Relaxed structures: TiV2Co9

One point defect at a time was put into TiV2Co9: Ti vacancy; Co vacancy (site 1 of 4). The perfect cell has 48 atoms. Its lattice was held, and the atoms relaxed.

TiV2Co9 (P4/mmm), relaxed in PBEsol:
{"group": "P4/mmm", "cell": {"a": 3.485, "c": 10.461}, "sites": [["Co", "1c", 0.5, 0.5, 0], ["Co", "2e", 0, 0.5, 0.5], ["Co", "2h", 0.5, 0.5, 0.3358], ["Co", "4i", 0, 0.5, 0.173], ["Ti", "1a", 0, 0, 0], ["V", "2g", 0, 0, 0.3334]]}

A neutral Ti vacancy in TiV2Co9 (P4/mmm), 48-atom cell, spin-polarized, relaxed in PBEsol:
{"group": "I4/mmm", "cell": {"a": 6.97, "c": 20.923}, "sites": [["Co", "8h", 0.2365, 0.2365, 0], ["Co", "16m", 0.2498, 0.2498, 0.1676], ["Co", "16n", 0, 0.2431, 0.0847], ["Co", "16n", 0, 0.2496, 0.4145], ["Co", "16n", 0, 0.2509, 0.2504], ["Ti", "2b", 0, 0, 0.5], ["Ti", "4c", 0, 0.5, 0], ["V", "4e", 0, 0, 0.1682], ["V", "4e", 0, 0, 0.333], ["V", "8g", 0, 0.5, 0.1643]]}

A neutral Ti vacancy in TiV2Co9 (P4/mmm), 48-atom cell, spin-polarized, relaxed in r2SCAN (doubtful):
{"group": "I4/mmm", "cell": {"a": 6.992, "c": 20.99}, "sites": [["Co", "8h", 0.2348, 0.2348, 0], ["Co", "16m", 0.2497, 0.2497, 0.1676], ["Co", "16n", 0, 0.2407, 0.0844], ["Co", "16n", 0, 0.2509, 0.415], ["Co", "16n", 0, 0.251, 0.2507], ["Ti", "2b", 0, 0, 0.5], ["Ti", "4c", 0, 0.5, 0], ["V", "4e", 0, 0, 0.1696], ["V", "4e", 0, 0, 0.334], ["V", "8g", 0, 0.5, 0.1651]]}

A neutral Co vacancy (site 1 of 4) in TiV2Co9 (P4/mmm), 48-atom cell, relaxed in PBEsol:
{"group": "I4/mmm", "cell": {"a": 6.97, "c": 20.923}, "sites": [["Co", "2a", 0, 0, 0], ["Co", "4c", 0, 0.5, 0], ["Co", "4e", 0, 0, 0.1678], ["Co", "4e", 0, 0, 0.3328], ["Co", "8g", 0, 0.5, 0.1678], ["Co", "16n", 0, 0.2493, 0.0856], ["Co", "16n", 0, 0.2498, 0.2501], ["Co", "16n", 0, 0.2504, 0.4122], ["Ti", "8h", 0.2414, 0.2414, 0.5], ["V", "16m", 0.2484, 0.2484, 0.1666]]}

A neutral Co vacancy (site 1 of 4) in TiV2Co9 (P4/mmm), 48-atom cell, relaxed in r2SCAN:
{"group": "I4/mmm", "cell": {"a": 6.992, "c": 20.99}, "sites": [["Co", "2a", 0, 0, 0], ["Co", "4c", 0, 0.5, 0], ["Co", "4e", 0, 0, 0.1678], ["Co", "4e", 0, 0, 0.3326], ["Co", "8g", 0, 0.5, 0.1677], ["Co", "16n", 0, 0.2493, 0.0858], ["Co", "16n", 0, 0.2498, 0.2502], ["Co", "16n", 0, 0.2503, 0.4122], ["Ti", "8h", 0.2422, 0.2422, 0.5], ["V", "16m", 0.2486, 0.2486, 0.1666]]}
